Relaxed structures: Ge4SSe3

Biaxial strain was applied to Ge4SSe3 in the (001) plane. Positive strain is tensile. Indices refer to the conventional cell of the ordered crystal (Pm). The atoms and the rest of the lattice relaxed, so that the only stress is the imposed one.

Ge4SSe3 (Pm), -1% biaxial strain in the (001) plane, relaxed in rev-vdW-DF2 (VASP):
{"group": "Pm", "cell": {"a": 4.327, "b": 3.801, "c": 10.917, "beta": 90.36}, "sites": [["Ge", "1a", 0.6349, 0, 0.6202], ["Ge", "1a", 0.8866, 0, 0.1232], ["Ge", "1b", 0.1002, 0.5, 0.8689], ["Ge", "1b", 0.3939, 0.5, 0.3809], ["S", "1b", 0.0022, 0.5, 0.6486], ["Se", "1a", 0.5047, 0, 0.8527], ["Se", "1a", 0.9919, 0, 0.3586], ["Se", "1b", 0.4858, 0.5, 0.147]]}

Ge4SSe3 (Pm), -2% biaxial strain in the (001) plane, relaxed in rev-vdW-DF2 (VASP):
{"group": "Pm", "cell": {"a": 4.284, "b": 3.763, "c": 10.949, "beta": 90.34}, "sites": [["Ge", "1a", 0.6331, 0, 0.6202], ["Ge", "1a", 0.8886, 0, 0.123], ["Ge", "1b", 0.0982, 0.5, 0.8691], ["Ge", "1b", 0.396, 0.5, 0.3807], ["S", "1b", 0.0058, 0.5, 0.6488], ["Se", "1a", 0.5081, 0, 0.8528], ["Se", "1a", 0.9882, 0, 0.3586], ["Se", "1b", 0.4821, 0.5, 0.1468]]}

Ge4SSe3 (Pm), -3% biaxial strain in the (001) plane, relaxed in rev-vdW-DF2 (VASP):
{"group": "Pm", "cell": {"a": 4.24, "b": 3.724, "c": 10.975, "beta": 90.31}, "sites": [["Ge", "1a", 0.6305, 0, 0.6201], ["Ge", "1a", 0.8917, 0, 0.1227], ["Ge", "1b", 0.0955, 0.5, 0.8695], ["Ge", "1b", 0.3984, 0.5, 0.3807], ["S", "1b", 0.0086, 0.5, 0.649], ["Se", "1a", 0.5107, 0, 0.8529], ["Se", "1a", 0.9851, 0, 0.3586], ["Se", "1b", 0.4796, 0.5, 0.1466]]}

Ge4SSe3 (Pm), -3% biaxial strain in the (001) plane, other dimensions held, relaxed in rev-vdW-DF2 (VASP):
{"group": "Pm", "cell": {"a": 4.24, "b": 3.724, "c": 10.88, "beta": 90.35}, "sites": [["Ge", "1a", 0.6298, 0, 0.6186], ["Ge", "1a", 0.8922, 0, 0.1214], ["Ge", "1b", 0.0945, 0.5, 0.8703], ["Ge", "1b", 0.3991, 0.5, 0.3826], ["S", "1b", 0.0074, 0.5, 0.6482], ["Se", "1a", 0.5094, 0, 0.8532], ["Se", "1a", 0.9867, 0, 0.359], ["Se", "1b", 0.4808, 0.5, 0.1467]]}
